Relaxed structures: Ge

One point defect at a time was put into pure Ge: Ge vacancy (site 1 of 2); Ge interstitial; H interstitial. The perfect cell has 32 atoms. Its lattice was held, and the atoms relaxed.

A neutral H interstitial in Ge (P63/mmc), 32-atom cell, relaxed in PBE (GPAW):
{"group": "P-6m2", "cell": {"a": 8.145, "c": 13.342}, "sites": [["Ge", "2g", 0, 0, 0.3724], ["Ge", "2h", "1/3", "2/3", 0.093], ["Ge", "2i", "2/3", "1/3", 0.1544], ["Ge", "2i", "2/3", "1/3", 0.3403], ["Ge", "6n", 0.1676, 0.3351, 0.1538], ["Ge", "6n", 0.1719, 0.3439, 0.3397], ["Ge", "6n", 0.3332, 0.1666, 0.0942], ["Ge", "6n", 0.5015, 0.0031, 0.4057], ["H", "1b", 0, 0, 0.5]]}
